Crystal record: NdFeSn (Amm2)

The starting structure is that of LuFeAl (Amm2), with Lu replaced by Nd, and Al replaced by Sn.

VASP relaxed the atoms and the lattice in PBE, with PBE PAW potentials (Fe_pv, Sn_d, Nd_3), a 520 eV cutoff, Gaussian smearing of 0.1 eV and 3×5×5 k-points along the computed cell's own vectors. The spins are collinear and spin–orbit coupling is left out, so no moment has an orbital part. An atom's moment is the part within a sphere round it, so the atoms' moments needn't add up to the cell's. In a test, such moments on V to Ni lay typically 0.2 to 0.4 μB from measured ordered moments. In a test, a search of spin orders like the one below ended with antiparallel spins for three in four known antiferromagnets, and with parallel ones for seven in eight ferromagnets.

Computing times, on virtual CPUs of a shared Intel Xeon server
Method | k-points | Work | Runs | Total CPU time
PBE (VASP) | 3×5×5 | 1 cell of 12 atoms, relaxed | 7 | 29 h
A total includes any relaxation, mostly from another method's geometry, and further runs for band edges, spin states, other properties or references, whose cells and meshes can differ.

The 4f electrons of Nd are frozen in the core, as in Nd³⁺, so no computed moment includes theirs. By Hund's rules the free ion has 3.27 μB, from spin and orbit together, and a crystal's field can lower that. The PBE formation energy is against the pure elements, each relaxed by the same method, and has no fitted corrections. In a test on known compounds, such values lay typically 0.05 eV per atom from measured enthalpies, and over 0.18 in one case of ten. It doesn't show whether the crystal is stable against other compounds.

The crystal is orthorhombic (Amm2). Its 12-atom cell in fractional coordinates:
a, b, c = 9.482, 5.642, 5.642 Å; α, β, γ = 62.43°, 90°, 90°
Fe 0.5 0.8444 0.8444
Fe 0 0.1978 0.5998
Fe 0 0.5998 0.1978
Fe 0 0.1868 0.1868
Sn 0.2046 0.9908 0.9908
Sn 0.7954 0.9908 0.9908
Sn 0.5 0.8395 0.3511
Sn 0.5 0.3511 0.8395
Nd 0.3043 0.3362 0.3362
Nd 0.1682 0.6633 0.6633
Nd 0.8318 0.6633 0.6633
Nd 0.6957 0.3362 0.3362

Spin moments in μB, without the 4f electrons of Nd, in the same order of atoms:
PBE: 2.60 2.11 2.11 2.23 −0.04 −0.04 −0.01 −0.01 −0.13 −0.21 −0.21 −0.13

Property | Method and value
Net spin moment of the 12-atom cell, without the 4f electrons of Nd | PBE gives 7.51 μB
Formation energy | PBE gives −0.233 eV/atom
Volume | PBE gives 22.30 Å³ per atom

In PBE the state given has parallel spins, and no gap or one of under 0.1 eV. Its spins started with sizes of 3 μB on Fe. The crystal was first relaxed from a start with parallel spins, and two other patterns of signs were then tried at that geometry. The first state is the one given. The nearest other had antiparallel spins that cancel, and lay 3 meV per atom of Fe above it. So small a difference leaves the true order open. The relaxation kept the symmetry of the atoms and their starting spins. Any distortions of under 0.02 Å were then averaged out.